Crystal record: ReAlB4 (P6/mmm)

ReAlB4 was derived from MoAlB4 (P6/mmm) by replacing Mo by Re.

We optimised the atoms and lattice with plane-wave PBEsol in our DFT code, keeping the symmetry. For comparison we relaxed it with the hybrid HSE06 (our DFT code), the machine-learned potential MACE-MPA-0 and MS-PBEl (VASP).

Computing times, on virtual CPUs of a shared Intel Xeon server
Method | k-points | One run
PBEsol (our DFT code) | 14×14×6 | 53 s on 1 CPU
MS-PBEl (VASP) | 14×14×6 | not given
r2SCAN (GPAW) | 14×14×6 | not given
HSE06 (our DFT code) | 11×11×5 | 69 s on 2 CPUs
HSE12s (our DFT code) | 11×11×5 | 87 s on 2 CPUs
RPA@r2SCAN (VASP) | n/a | not given
MACE-MPA-0 | n/a | under 1 s on 1 CPU
One run is the wall time to compute the 6-atom cell from scratch, at fixed geometry with those k-points, plus any analysis of its bands, orbitals and charges, which differs between methods. The RPA's time for a cell covers about twenty starts of its program, on the primitive cell and several k-meshes, which count as one run.

HSE06 tends to make a metal's bands too wide and its moments too large, so a GGA is often nearer to measurement. MS-PBEl is a meta-GGA “made simple”, meant for molecules on metals. The density of states is a broadened average over interpolated bands, and can be 20% or more from the value at the Fermi level itself.

Property | Method and value
Formation energy (eV/atom) | PBEsol gives 0.041, HSE06 gives 0.071, MACE-MPA-0 gives −0.039, MS-PBEl gives 0.099
Volume per atom (Å³) | PBEsol gives 8.46, HSE06 gives 8.42, MACE-MPA-0 gives 8.43, MS-PBEl gives 8.57
Bulk modulus (GPa) | PBEsol gives 255, HSE06 gives 268, MACE-MPA-0 gives 389
Density of states at E_F (states/eV per atom) | PBEsol gives 0.33, HSE06 gives 0.24, MS-PBEl gives 0.33
Shear modulus (GPa) | PBEsol gives 108, HSE06 gives 119, MACE-MPA-0 gives 102
Highest phonon at Γ (cm⁻¹) | PBEsol gives 865, HSE06 gives 917, MACE-MPA-0 gives 873

It has no band gap in PBEsol. It has none in HSE06 or HSE12s either.

At 0 K, PBEsol finds it unstable, with imaginary vibration at the zone centre (down to 37i cm⁻¹). In PBEsol it is unstable against its elements. The RPA's numerical error is about 5 meV per atom in a crystal with a clear gap and 15 in one without, or at times three times that, so it doesn't resolve smaller differences. In RPA@r2SCAN (VASP), at the PBEsol geometry and so with some strain energy, this crystal's formation energy from the elements is 0.089 eV/atom.

The crystal is hexagonal (P6/mmm). Its primitive cell in extended XYZ format, in Å:
6
Lattice="2.5617 1.479 0 -2.5617 1.479 0 0 0 6.699" pbc="T T T"
B -0.854 1.479 1.734
B 0.854 1.479 4.965
B 0.854 1.479 1.734
B -0.854 1.479 4.965
Al 0 0 3.349
Re 0 0 0